Relaxed structures: TiBiFe2O6

Biaxial strain was applied to TiBiFe2O6 in the (0001) plane. Positive strain is tensile. Indices refer to the conventional cell of the ordered crystal (R3). The atoms and the rest of the lattice relaxed, so that the only stress is the imposed one.

TiBiFe2O6 (R3), +1.5% biaxial strain in the (0001) plane, spin-polarized, relaxed in PBEsol (VASP):
{"group": "R3", "cell": {"a": 5.349, "c": 13.797}, "sites": [["Bi", "3a", 0, 0, 0.497], ["Fe", "3a", 0, 0, 0.2224], ["Fe", "3a", 0, 0, 0.7167], ["O", "9b", 0.0031, 0.3286, 0.6219], ["O", "9b", 0.0891, 0.7257, 0.7803], ["Ti", "3a", 0, 0, 0.0113]]}

TiBiFe2O6 (R3), +3% biaxial strain in the (0001) plane, spin-polarized, relaxed in PBEsol (VASP):
{"group": "R3", "cell": {"a": 5.428, "c": 13.53}, "sites": [["Bi", "3a", 0, 0, 0.504], ["Fe", "3a", 0, 0, 0.2812], ["Fe", "3a", 0, 0, 0.777], ["O", "9b", 0.0071, 0.3368, 0.0452], ["O", "9b", 0.0317, 0.6105, 0.5529], ["Ti", "3a", 0, 0, 0.9895]]}

TiBiFe2O6 (R3), +4.5% biaxial strain in the (0001) plane, spin-polarized, relaxed in PBEsol (VASP):
{"group": "R3", "cell": {"a": 5.507, "c": 13.273}, "sites": [["Bi", "3a", 0, 0, 0.5053], ["Fe", "3a", 0, 0, 0.2792], ["Fe", "3a", 0, 0, 0.7763], ["O", "9b", 0.0065, 0.3356, 0.0456], ["O", "9b", 0.0331, 0.6131, 0.5529], ["Ti", "3a", 0, 0, 0.9901]]}

TiBiFe2O6 (R3), +4.5% biaxial strain in the (0001) plane, other dimensions held, spin-polarized, relaxed in PBEsol (VASP):
{"group": "R3", "cell": {"a": 5.507, "c": 14.057}, "sites": [["Bi", "3a", 0, 0, 0.4958], ["Fe", "3a", 0, 0, 0.275], ["Fe", "3a", 0, 0, 0.7811], ["O", "9b", 0.0033, 0.3261, 0.0467], ["O", "9b", 0.0333, 0.6171, 0.5545], ["Ti", "3a", 0, 0, 0.9906]]}
